Tetragonal Cu2Co3Pt3 from first principles

This crystal was built from Fe2Co3Ni3 (P4mm; itself made from FeCo3 by substitution) by replacing Ni by Pt, then replacing Fe by Cu.

Method
VASP relaxed the cell in PBEsol, with PBE PAW potentials (Co, Cu, Pt), a 500 eV cutoff, Gaussian smearing of 0.1 eV. That geometry also served for r2SCAN (VASP) and revPBE (Quantum ESPRESSO). A copy was also relaxed with the machine-learned potential MACE-MPA-0.

Computing times, on virtual CPUs of a shared server
Method | k-points | One run
PBEsol (VASP) | 10×10×5 | not given
revPBE (Quantum ESPRESSO) | 10×10×5 | 3 min on 8 CPUs
r2SCAN (VASP) | 10×10×5 | not given
MACE-MPA-0 | n/a | under 1 s on 1 CPU
One run is the wall time to compute the 8-atom cell from scratch, at fixed geometry with those k-points, plus any analysis of its bands, orbitals and charges, which differs between methods.

The density of states is a broadened average over interpolated bands, and can be 20% or more from the value at the Fermi level itself. Bulk Cu2Co3Pt3 was computed with parallel spins. At its relaxed geometry under PBEsol, one antiparallel start ends about 145 meV per magnetic atom higher, and no other order was tried.

Structure
The crystal is tetragonal, P4mm (No. 99), with a = 3.742 Å, c = 7.189 Å. Its sites are Cu 1a (0, 0, 0.985), 1a (0, 0, 0.515); Co 2c (0, 1/2, 0.736), 1b (1/2, 1/2, 0.526); Pt 2c (0, 1/2, 0.262), 1b (1/2, 1/2, 0.979).

Stability
At 0 K, MACE-MPA-0 finds no imaginary vibration in a supercell of 32 atoms. In PBEsol it is unstable against its elements.

Properties
Property | Method and value
Formation energy (eV/atom) | PBEsol gives 0.032, MACE-MPA-0 gives 0.003
Spin moment per atom (μB) | PBEsol gives 0.75, r2SCAN gives 0.85, revPBE gives 0.78
Volume per atom (Å³) | PBEsol gives 12.58, MACE-MPA-0 gives 13.21
Bulk modulus (GPa) | MACE-MPA-0 gives 202
Density of states at E_F (states/eV per atom) | PBEsol gives 1.15, r2SCAN gives 0.69, revPBE gives 1.03

It has no band gap in PBEsol, and the states at the Fermi level are mainly Co d and Pt d.